Relaxed structures: Ba2InReO6

In Ba2InReO6, every In atom was replaced by Li, Na or Tl. Each began in the structure of Ba2InReO6, and the atoms and the lattice relaxed within its symmetry.

Ba2InReO6 (Fm-3m), spin-polarized, relaxed in PBE (Quantum ESPRESSO):
{"group": "Fm-3m", "cell": {"a": 8.318}, "sites": [["Ba", "8c", 0.25, 0.25, 0.25], ["In", "4a", 0, 0, 0], ["O", "24e", 0, 0, 0.2611], ["Re", "4b", 0, 0, 0.5]]}

Ba2NaReO6 (Fm-3m), held on the lattice of Ba2InReO6, relaxed in PBE (Quantum ESPRESSO):
{"group": "Fm-3m", "cell": {"a": 8.318}, "sites": [["Ba", "8c", 0.25, 0.25, 0.25], ["Na", "4a", 0, 0, 0], ["O", "24e", 0, 0, 0.273], ["Re", "4b", 0, 0, 0.5]]}
